Relaxed structures: Cu2ZnSnS4

In Cu2ZnSnS4, one Zn atom in 4 was replaced by C or Nb. All runs used one cell of 32 atoms, in which the atoms and the lattice relaxed.

Cu2ZnSnS4 (I-42m), relaxed in r2SCAN+D3(BJ):
{"group": "I-42m", "cell": {"a": 5.377, "c": 10.782}, "sites": [["Cu", "4d", 0, 0.5, 0.25], ["S", "8i", 0.2421, 0.2421, 0.8669], ["Sn", "2b", 0, 0, 0.5], ["Zn", "2a", 0, 0, 0]]}

C substituting for Zn in Cu2ZnSnS4 (I-42m), 1 in 4, relaxed in r2SCAN:
{"group": "I-4m2", "cell": {"a": 7.728, "c": 20.601}, "sites": [["C", "2a", 0, 0, 0], ["Cu", "16j", 0.2353, 0.2411, 0.1197], ["S", "8i", 0, 0.1897, 0.9442], ["S", "8i", 0, 0.2465, 0.4335], ["S", "8i", 0, 0.249, 0.1877], ["S", "8i", 0, 0.2723, 0.6739], ["Sn", "4e", 0, 0, 0.2614], ["Sn", "4f", 0, 0.5, 0.5069], ["Zn", "2b", 0, 0, 0.5], ["Zn", "2c", 0, 0.5, 0.25], ["Zn", "2d", 0, 0.5, 0.75]]}

C substituting for Zn in Cu2ZnSnS4 (I-42m), 1 in 4, relaxed in PBEsol:
{"group": "I-4m2", "cell": {"a": 7.694, "c": 20.271}, "sites": [["C", "2a", 0, 0, 0], ["Cu", "16j", 0.235, 0.2413, 0.1196], ["S", "8i", 0, 0.1884, 0.9431], ["S", "8i", 0, 0.2457, 0.4328], ["S", "8i", 0, 0.2498, 0.187], ["S", "8i", 0, 0.277, 0.6715], ["Sn", "4e", 0, 0, 0.2632], ["Sn", "4f", 0, 0.5, 0.5079], ["Zn", "2b", 0, 0, 0.5], ["Zn", "2c", 0, 0.5, 0.25], ["Zn", "2d", 0, 0.5, 0.75]]}

C substituting for Zn in Cu2ZnSnS4 (I-42m), 1 in 4, relaxed in r2SCAN+D3(BJ):
{"group": "I-4m2", "cell": {"a": 7.695, "c": 20.415}, "sites": [["C", "2a", 0, 0, 0], ["Cu", "16j", 0.2352, 0.2409, 0.1197], ["S", "8i", 0, 0.1899, 0.944], ["S", "8i", 0, 0.2469, 0.4335], ["S", "8i", 0, 0.2489, 0.1878], ["S", "8i", 0, 0.2732, 0.6734], ["Sn", "4e", 0, 0, 0.262], ["Sn", "4f", 0, 0.5, 0.5075], ["Zn", "2b", 0, 0, 0.5], ["Zn", "2c", 0, 0.5, 0.25], ["Zn", "2d", 0, 0.5, 0.75]]}

Nb substituting for Zn in Cu2ZnSnS4 (I-42m), 1 in 4, relaxed in r2SCAN:
{"group": "I-4m2", "cell": {"a": 7.813, "c": 21.319}, "sites": [["Cu", "16j", 0.2458, 0.2526, 0.3737], ["Nb", "2a", 0, 0, 0], ["S", "8i", 0, 0.2256, 0.9296], ["S", "8i", 0, 0.2377, 0.4318], ["S", "8i", 0, 0.2563, 0.1856], ["S", "8i", 0, 0.263, 0.682], ["Sn", "4e", 0, 0, 0.2531], ["Sn", "4f", 0, 0.5, 0.5014], ["Zn", "2b", 0, 0, 0.5], ["Zn", "2c", 0, 0.5, 0.25], ["Zn", "2d", 0, 0.5, 0.75]]}

Nb substituting for Zn in Cu2ZnSnS4 (I-42m), 1 in 4, relaxed in PBEsol:
{"group": "I-4m2", "cell": {"a": 7.762, "c": 21.099}, "sites": [["Cu", "16j", 0.2461, 0.2526, 0.3737], ["Nb", "2a", 0, 0, 0], ["S", "8i", 0, 0.2251, 0.9288], ["S", "8i", 0, 0.2366, 0.4311], ["S", "8i", 0, 0.258, 0.1845], ["S", "8i", 0, 0.2655, 0.6808], ["Sn", "4e", 0, 0, 0.2534], ["Sn", "4f", 0, 0.5, 0.5017], ["Zn", "2b", 0, 0, 0.5], ["Zn", "2c", 0, 0.5, 0.25], ["Zn", "2d", 0, 0.5, 0.75]]}

Nb substituting for Zn in Cu2ZnSnS4 (I-42m), 1 in 4, relaxed in r2SCAN+D3(BJ):
{"group": "I-4m2", "cell": {"a": 7.773, "c": 21.158}, "sites": [["Cu", "16j", 0.2458, 0.2526, 0.3737], ["Nb", "2a", 0, 0, 0], ["S", "8i", 0, 0.2263, 0.9293], ["S", "8i", 0, 0.2379, 0.4319], ["S", "8i", 0, 0.2567, 0.1855], ["S", "8i", 0, 0.2633, 0.6818], ["Sn", "4e", 0, 0, 0.2531], ["Sn", "4f", 0, 0.5, 0.5019], ["Zn", "2b", 0, 0, 0.5], ["Zn", "2c", 0, 0.5, 0.25], ["Zn", "2d", 0, 0.5, 0.75]]}
